Computed properties of Hf2RuC (P63/mmc)

This crystal was modelled from Ti2RuC (P63/mmc; itself made from Ti2AlC by substitution) by replacing Ti by Hf.

The DFT code relaxed the cell in PBEsol, with the DFT code's soft PAW datasets, plane waves to 420 eV, Gaussian smearing of 0.1 eV. A copy was also relaxed with the machine-learned potential MACE-MPA-0.

Computing times, on virtual CPUs of a shared Intel Xeon (Granite Rapids) server
Method | k-points | One run
PBEsol | 16×16×3 | 84 s on 1 CPU
r2SCAN | 16×16×3 | 92 s on 1 CPU
MACE-MPA-0 | n/a | under 1 s on 1 CPU
One run is the wall time to compute the 8-atom cell from scratch, at fixed geometry with those k-points, plus any analysis of its bands, orbitals and charges, which differs between methods.

The formation energy's elemental references include diamond-cubic C. The resistivity is only the part that phonons cause in a perfect, ordered crystal, by the Boltzmann equation with harmonic phonons and no thermal expansion. In tests, half of 39 compounds measured 1.2 to 2 times PBEsol's, in part from their defects. A third measured more, carbides often several times as much, and a few somewhat less. Spin-orbit coupling is left out, and can matter with Hf: in tests with Ta, W, Re, Ir and Pt, leaving it out put the resistivity 4 to 36% low. The mean over directions is the inverse of the mean conductivity, and is near a polycrystal's value.

The crystal is hexagonal (P63/mmc). Its primitive cell in extended XYZ format, in Å:
8
Lattice="3.174 0 0 -1.587 2.7487 0 0 0 13.5487" pbc="T T T"
C 0 0 0
C 0 0 6.774
Hf 0 1.832 1.333
Hf 1.587 0.916 8.108
Hf 1.587 0.916 12.215
Hf 0 1.832 5.441
Ru 0 1.832 10.161
Ru 1.587 0.916 3.387

Formation energy (eV/atom): PBEsol gives −0.565, MACE-MPA-0 gives −0.637
Volume per atom (Å³): PBEsol gives 14.78, MACE-MPA-0 gives 15.17
Resistivity from phonons at 300 K (mean over directions), in μΩ cm: PBEsol gives 35.4
Bulk modulus (GPa): PBEsol gives 202, MACE-MPA-0 gives 165

It has no band gap in PBEsol, and the states at the Fermi level are mainly Hf d and Ru d.

At 0 K, PBEsol finds no imaginary vibration in a supercell of 144 atoms.